Crystal record: Ti6IrS2 (P-62m)

Ti6IrS2 was derived from Ti6CoS2 (P-62m) by replacing Co by Ir.

VASP relaxed the cell in r2SCAN, with PBE PAW potentials (S, Ti_sv, Ir), a 450 eV cutoff, Gaussian smearing of 0.1 eV. That geometry also served for the hybrid HSE06 (VASP). A copy was also relaxed with PBEsol (GPAW) and the machine-learned potential PET-OMat-S.

Computing times, on virtual CPUs of a shared Intel Xeon server
Method | k-points | One run
r2SCAN (VASP) | 6×6×11 | not given
r2SCAN (GPAW) | 6×6×11 | 3.6 min on 8 CPUs
PBEsol (GPAW) | 6×6×11 | 4 min on 2 CPUs
rMS-RPBEl (VASP) | 6×6×11 | not given
MS2 (VASP) | 6×6×11 | not given
HSE06 (VASP) | 6×6×10 | not given
PET-OMat-S | n/a | under 1 s on 1 CPU
PBEsol+DMFT (w2dynamics) | 12×6×6 | not given
One run is the wall time to compute the 9-atom cell from scratch, at fixed geometry with those k-points, plus any analysis of its bands, orbitals and charges, which differs between methods. HSE06 (VASP) takes its exact exchange from every second k-point along each axis. DMFT's k-points and times are for primitive cells, which can have fewer atoms, and one run covers its bands and all the iterations of its loop.

The formation energy's elemental references include the S8 molecule. HSE06 tends to make a metal's bands too wide and its moments too large, so a GGA is often nearer to measurement. The density of states is a broadened average over interpolated bands, and can be 20% or more from the value at the Fermi level itself.

The crystal is hexagonal (P-62m). Its primitive cell in JSON:
{"lattice_angstrom": [[0.0, 5.9078, 3.4109], [0.0, -5.9078, 3.4109], [3.3936, 0.0, 0.0]], "species": ["S", "S", "Ti", "Ti", "Ti", "Ti", "Ti", "Ti", "Ir"], "fractional": [[0.3333, 0.6667, 0.5], [0.6667, 0.3333, 0.5], [0.4194, 0.0, 0.0], [0.5806, 0.5806, 0.0], [0.0, 0.4194, 0.0], [0.733, 0.0, 0.5], [0.267, 0.267, 0.5], [0.0, 0.733, 0.5], [0.0, 0.0, 0.0]]}

Method | Formation energy (eV/atom) | Volume per atom (Å³) | Bulk modulus (GPa) | Density of states at E_F (states/eV per atom)
r2SCAN | −0.950 | 15.20 | n/a | 0.53
HSE06 | n/a | n/a | n/a | 0.31
PBEsol | −0.924 | 14.75 | n/a | 0.60
PET-OMat-S | −0.817 | 15.34 | 143 | n/a

It has no band gap in r2SCAN, and the states at the Fermi level are mainly Ti d. It has none in HSE06 either. Dynamical mean-field theory (PBEsol+DMFT in w2dynamics; U = 3.7 eV and J = 0.57 eV on Ti d; a static U of 3 eV on S p) describes the paramagnet at 600 K. Such results depend on U and J, and some true Mott insulators stay metals. The paramagnet is a Fermi liquid. It has a mass enhancement of 1.2 and no large unscreened d moment.

At 0 K, PET-OMat-S finds no imaginary vibration in a supercell of 18 atoms.